Tetragonal MgHfO3 from first principles

This crystal was derived from SrHfO3 (P4/mbm) by replacing Sr by Mg.

How was it computed?
Structure relaxed by PBE in our DFT code. Also run on that structure: the hybrid HSE06@PBE (GPAW). Relaxed separately: the machine-learned potential MACE-MPA-0 and r2SCAN (our DFT code).

Computing times, on virtual CPUs of a shared Intel Xeon (Granite Rapids) server
Method | k-points | One run
PBE (our DFT code) | 4×4×6 | 13 s on 1 CPU
r2SCAN (our DFT code) | 4×4×6 | 20 s on 1 CPU
HSE06@PBE (GPAW) | 2×2×3 | not given
MACE-MPA-0 | n/a | 1.1 s on 1 CPU
One run is the wall time to compute the 10-atom cell from scratch, at fixed geometry with those k-points, plus any analysis of its bands, orbitals and charges, which differs between methods.

A machine-learned potential finds that this structure, once disturbed, distorts and gains at least 274 meV per atom.

Where are the atoms?
data_MgHfO3
_symmetry_space_group_name_H-M 'P4/mbm'
_symmetry_Int_Tables_number 127
_cell_length_a 5.594
_cell_length_b 5.594
_cell_length_c 4.003
_cell_angle_alpha 90
_cell_angle_beta 90
_cell_angle_gamma 90
loop_
_atom_site_label
_atom_site_fract_x
_atom_site_fract_y
_atom_site_fract_z
O1 0.1611 0.3389 0.5
O2 0 0 0
Mg1 0 0.5 0
Hf1 0 0 0.5

Hf has 6 O at 2.00 to 2.10 Å; Mg has 8 O at 2.37 to 2.80 Å.

What does the calculation predict?
Property | PBE | HSE06@PBE | MACE-MPA-0 | r2SCAN
Band gap (eV) | 1.97 | 3.56 | n/a | 2.74
Formation energy (eV/atom) | −2.798 | n/a | −3.008 | −3.069
Volume per atom (Å³) | 12.52 | n/a | 12.37 | 12.23
Bulk modulus (GPa) | 163 | n/a | 174 | 178
Harmonic-mean electron mass (m_e) | 0.318 | n/a | n/a | 0.350
Shear modulus (GPa) | 46 | n/a | 52 | 53

In PBE the valence edge is mainly O p; the conduction edge is mainly Mg s and O s.

What is known of its stability?
At 0 K, PBE finds it unstable, with imaginary vibration at the zone centre (down to 222i cm⁻¹).